Relaxed structures: SrGaSi

In SrGaSi, a fraction x of the Sr atoms was replaced by Ba. Every composition used one cell of 12 atoms with 4 of these sites, and the atoms and the lattice relaxed.

SrGaSi (P-6m2), relaxed in GAM (VASP):
{"group": "P-6m2", "cell": {"a": 4.203, "c": 4.795}, "sites": [["Ga", "1b", 0, 0, 0.5], ["Si", "1d", "1/3", "2/3", 0.5], ["Sr", "1e", "2/3", "1/3", 0]]}

BaSr3Ga4Si4 (P-6m2), relaxed in PBEsol (our DFT code):
{"group": "P-6m2", "cell": {"a": 8.355, "c": 4.742}, "sites": [["Ba", "1a", 0, 0, 0], ["Ga", "1f", "2/3", "1/3", 0.5], ["Ga", "3k", 0.1677, 0.3354, 0.5], ["Si", "1d", "1/3", "2/3", 0.5], ["Si", "3k", 0.3351, 0.1675, 0.5], ["Sr", "3j", 0.5002, 0.0003, 0]]}

BaSr3Ga4Si4 (P-6m2), relaxed in GAM (VASP):
{"group": "P-6m2", "cell": {"a": 8.441, "c": 4.929}, "sites": [["Ba", "1a", 0, 0, 0], ["Ga", "1f", "2/3", "1/3", 0.5], ["Ga", "3k", 0.1676, 0.3352, 0.5], ["Si", "1d", "1/3", "2/3", 0.5], ["Si", "3k", 0.3351, 0.1675, 0.5], ["Sr", "3j", 0.0002, 0.5001, 0]]}

BaSr3Ga4Si4 (P-6m2), relaxed in HSE06 (our DFT code):
{"group": "P-6m2", "cell": {"a": 8.405, "c": 4.852}, "sites": [["Ba", "1a", 0, 0, 0], ["Ga", "1f", "2/3", "1/3", 0.5], ["Ga", "3k", 0.1677, 0.3353, 0.5], ["Si", "1d", "1/3", "2/3", 0.5], ["Si", "3k", 0.335, 0.1675, 0.5], ["Sr", "3j", 0.5, 0.0001, 0]]}

BaSrGa2Si2 (Pmm2), relaxed in r2SCAN (our DFT code):
{"group": "Pmm2", "cell": {"a": 4.213, "b": 4.961, "c": 7.286}, "sites": [["Ba", "1c", 0.5, 0, 0.5002], ["Ga", "1b", 0, 0.5, 0.3311], ["Ga", "1d", 0.5, 0.5, 0.8352], ["Si", "1b", 0, 0.5, 0.6686], ["Si", "1d", 0.5, 0.5, 0.1652], ["Sr", "1a", 0, 0, 0.9997]]}

BaSrGa2Si2 (Pmm2), relaxed in PBEsol (our DFT code):
{"group": "Pmm2", "cell": {"a": 4.195, "b": 4.844, "c": 7.254}, "sites": [["Ba", "1c", 0.5, 0, 0.5003], ["Ga", "1b", 0, 0.5, 0.3313], ["Ga", "1d", 0.5, 0.5, 0.835], ["Si", "1b", 0, 0.5, 0.6684], ["Si", "1d", 0.5, 0.5, 0.1654], ["Sr", "1a", 0, 0, 0.9996]]}

BaSrGa2Si2 (Pmm2), relaxed in GAM (VASP):
{"group": "Pmm2", "cell": {"a": 4.235, "b": 5.069, "c": 7.327}, "sites": [["Ba", "1c", 0.5, 0, 0.4998], ["Ga", "1b", 0, 0.5, 0.3317], ["Ga", "1d", 0.5, 0.5, 0.8348], ["Si", "1b", 0, 0.5, 0.6683], ["Si", "1d", 0.5, 0.5, 0.1654], ["Sr", "1a", 0, 0, 0]]}

BaSrGa2Si2 (Pmm2), relaxed in HSE06 (our DFT code):
{"group": "Pmm2", "cell": {"a": 4.222, "b": 4.955, "c": 7.294}, "sites": [["Ba", "1c", 0.5, 0, 0.5], ["Ga", "1b", 0, 0.5, 0.3314], ["Ga", "1d", 0.5, 0.5, 0.8349], ["Si", "1b", 0, 0.5, 0.6683], ["Si", "1d", 0.5, 0.5, 0.1656], ["Sr", "1a", 0, 0, 0.9998]]}

Ba3SrGa4Si4 (P-6m2), relaxed in PBEsol (our DFT code):
{"group": "P-6m2", "cell": {"a": 8.405, "c": 4.946}, "sites": [["Ba", "3j", 0.3336, 0.1668, 0], ["Ga", "1b", 0, 0, 0.5], ["Ga", "3k", 0.0016, 0.5008, 0.5], ["Si", "1f", "2/3", "1/3", 0.5], ["Si", "3k", 0.1673, 0.3345, 0.5], ["Sr", "1c", "1/3", "2/3", 0]]}

Ba3SrGa4Si4 (P-6m2), relaxed in GAM (VASP):
{"group": "P-6m2", "cell": {"a": 8.484, "c": 5.203}, "sites": [["Ba", "3j", 0.3331, 0.1665, 0], ["Ga", "1b", 0, 0, 0.5], ["Ga", "3k", 0.0013, 0.5006, 0.5], ["Si", "1f", "2/3", "1/3", 0.5], ["Si", "3k", 0.1672, 0.3343, 0.5], ["Sr", "1c", "1/3", "2/3", 0]]}

Ba3SrGa4Si4 (P-6m2), relaxed in HSE06 (our DFT code):
{"group": "P-6m2", "cell": {"a": 8.457, "c": 5.057}, "sites": [["Ba", "3j", 0.3334, 0.1667, 0], ["Ga", "1b", 0, 0, 0.5], ["Ga", "3k", 0.0016, 0.5008, 0.5], ["Si", "1f", "2/3", "1/3", 0.5], ["Si", "3k", 0.1672, 0.3344, 0.5], ["Sr", "1c", "1/3", "2/3", 0]]}

BaGaSi (P-6m2), relaxed in GAM (VASP):
{"group": "P-6m2", "cell": {"a": 4.253, "c": 5.318}, "sites": [["Ba", "1e", "2/3", "1/3", 0], ["Ga", "1b", 0, 0, 0.5], ["Si", "1d", "1/3", "2/3", 0.5]]}
